Relaxed structures: Sr2Hf7O16

In Sr2Hf7O16, one Hf atom in 7 (6-fold site) was replaced by Sc or Nb. All runs used one cell of 25 atoms, in which the atoms and the lattice relaxed.

Sc substituting for Hf (6-fold site) in Sr2Hf7O16 (R-3), 1 in 7, spin-polarized, relaxed in PBE (VASP):
{"group": "R-3", "cell": {"a": 6.409, "c": 26.851}, "sites": [["Hf", "18f", 0.0025, 0.6333, 0.8848], ["O", "6c", 0, 0, 0.2354], ["O", "6c", 0, 0, 0.4307], ["O", "18f", 0.0043, 0.7214, 0.957], ["O", "18f", 0.0124, 0.7263, 0.1366], ["Sc", "3a", 0, 0, 0], ["Sr", "6c", 0, 0, 0.3336]]}

Nb substituting for Hf (6-fold site) in Sr2Hf7O16 (R-3), 1 in 7, spin-polarized, relaxed in PBE (VASP):
{"group": "R-3", "cell": {"a": 6.396, "c": 26.67}, "sites": [["Hf", "18f", 0.002, 0.632, 0.8848], ["Nb", "3a", 0, 0, 0], ["O", "6c", 0, 0, 0.2365], ["O", "6c", 0, 0, 0.4292], ["O", "18f", 0.0052, 0.7304, 0.9577], ["O", "18f", 0.013, 0.7255, 0.1367], ["Sr", "6c", 0, 0, 0.3336]]}
